Tetragonal Cr8Os from first principles

Cr8Os was built from Cr8Ru (I4/mmm) by replacing Ru by Os.

r2SCAN: meta-GGA DFT (VASP), gave the structure
PBEsol: plane-wave DFT (Quantum ESPRESSO), relaxed for itself
PET-OMat-S: machine-learned potential, relaxed for itself
GAM: plane-wave DFT (VASP), at the r2SCAN geometry

Computing times, on virtual CPUs of a shared AMD EPYC server
Method | k-points | One run
r2SCAN (VASP) | 12×12×12 | not given
r2SCAN (GPAW) | 12×12×12 | 27 min on 8 CPUs
PBEsol (Quantum ESPRESSO) | 12×12×12 | not given
GAM (VASP) | 12×12×12 | not given
PET-OMat-S | n/a | under 1 s on 1 CPU
One run is the wall time to compute the 9-atom cell from scratch, at fixed geometry with those k-points, plus any analysis of its bands, orbitals and charges, which differs between methods.

The properties listed below are for a state with no moment on Cr. GAM is a nonseparable gradient functional of the Minnesota family, made for molecules, including those with transition metals. The density of states is a broadened average over interpolated bands, and can be 20% or more from the value at the Fermi level itself. A review of the runs doubts the formation energy from r2SCAN (VASP) and GAM (VASP), as a missing or small moment may come from starting with too little spin, or none.

{"space_group": "I4/mmm (No. 139)", "abc_angstrom": [8.561, 8.561, 2.851], "angles": [90, 90, 90], "sites": [["Cr", "8h", 0.3276, 0.3276, 0], ["Cr", "8i", 0, 0.3353, 0], ["Os", "2a", 0, 0, 0]]}

At 0 K, PET-OMat-S finds no imaginary vibration in a supercell of 18 atoms. In r2SCAN it is unstable against its elements.

Formation energy (eV/atom): r2SCAN gives 0.268, PBEsol gives 0.041, PET-OMat-S gives 0.032
Volume per atom (Å³): r2SCAN gives 11.61, PBEsol gives 11.52, PET-OMat-S gives 11.97
Bulk modulus (GPa): PET-OMat-S gives 218
Density of states at E_F (states/eV per atom): r2SCAN gives 0.86, PBEsol gives 0.97, GAM gives 0.98

It has no band gap in r2SCAN, and the states at the Fermi level are mainly Cr d.